Relaxed structures: Hf4WC5

One point defect at a time was put into Hf4WC5: C vacancy (site 2 of 3); Hf vacancy (site 1 of 2); Hf vacancy (site 2 of 2). The perfect cell has 30 atoms. Its lattice was held, and the atoms relaxed.

A neutral C vacancy (site 2 of 3) in Hf4WC5 (R-3m), 30-atom cell, relaxed in PBEsol:
{"group": "C2/m", "cell": {"a": 5.565, "b": 9.64, "c": 13.27, "beta": 98.04}, "sites": [["C", "4g", 0, 0.3334, 0], ["C", "4i", 0.0977, 0.5, 0.7968], ["C", "4i", 0.1964, 0, 0.5914], ["C", "8j", 0.0996, 0.1673, 0.7967], ["C", "8j", 0.1969, 0.3335, 0.5895], ["Hf", "4i", 0.1012, 0, 0.3039], ["Hf", "4i", 0.189, 0.5, 0.1053], ["Hf", "8j", 0.1026, 0.3333, 0.3082], ["Hf", "8j", 0.2081, 0.173, 0.1055], ["W", "2d", 0, 0.5, 0.5], ["W", "4h", 0, 0.1606, 0.5]]}

A neutral Hf vacancy (site 1 of 2) in Hf4WC5 (R-3m), 30-atom cell, relaxed in PBEsol:
29
Lattice="-4.8198 -2.7827 0 -4.8198 2.7827 0 1.6066 -0.9276 -13.14" pbc="T T T"
C -3.214 1.856 -13.118
Hf -6.447 -0.012 -11.757
Hf -3.213 0.024 -11.757
Hf 0.021 -0.012 -11.756
C -3.213 -1.769 -10.487
C -4.895 0.884 -10.487
C -1.532 0.885 -10.489
Hf -4.82 -0.928 -9.139
Hf -1.607 -0.927 -9.139
C -6.417 0.006 -7.724
C -3.214 -0.011 -7.724
C -0.009 0.005 -7.724
W -3.212 -1.98 -6.622
W -4.711 0.988 -6.622
W -1.71 0.988 -6.621
C -4.82 -0.928 -5.382
C -1.607 -0.927 -5.382
C -3.214 1.855 -5.342
Hf -6.422 0.003 -4.026
Hf -3.214 -0.005 -4.026
Hf -0.005 0.003 -4.017
C -3.214 -1.857 -2.691
C -4.819 0.929 -2.691
C -1.608 0.928 -2.691
Hf -4.82 -0.916 -1.32
Hf -1.617 -0.933 -1.32
Hf -3.203 1.849 -1.321
C -6.426 0.001 -0.013
C -3.214 -0.001 -0.013

A neutral Hf vacancy (site 2 of 2) in Hf4WC5 (R-3m), 30-atom cell, relaxed in PBEsol:
29
Lattice="-4.8198 -2.7827 0 -4.8198 2.7827 0 1.6066 -0.9276 -13.14" pbc="T T T"
Hf -3.213 0.001 -11.801
Hf -0.001 0 -11.801
C -3.287 -1.813 -10.397
C -1.607 0.842 -10.398
C -4.746 0.97 -10.398
Hf -1.608 -0.96 -9.179
Hf -8.005 -0.91 -9.179
Hf -4.848 -0.911 -9.179
C -6.425 -0.001 -7.786
C -3.213 0.001 -7.761
C -0.001 -0.001 -7.761
W -3.211 -1.857 -6.568
W -4.82 0.927 -6.584
W -1.606 0.928 -6.584
C -8.03 -0.922 -5.367
C -4.82 -0.928 -5.367
C -1.609 -0.933 -5.367
Hf -6.415 -0.007 -3.997
Hf -3.213 0.013 -4.004
Hf -0.012 -0.006 -4.004
C -3.213 -1.855 -2.667
C -4.819 0.928 -2.706
C -1.607 0.927 -2.706
Hf -8.034 -0.903 -1.295
Hf -4.799 -0.94 -1.294
Hf -1.628 -0.939 -1.295
C -6.346 -0.047 -0.047
C -0.081 -0.047 -0.047
C -3.213 0.094 -0.047
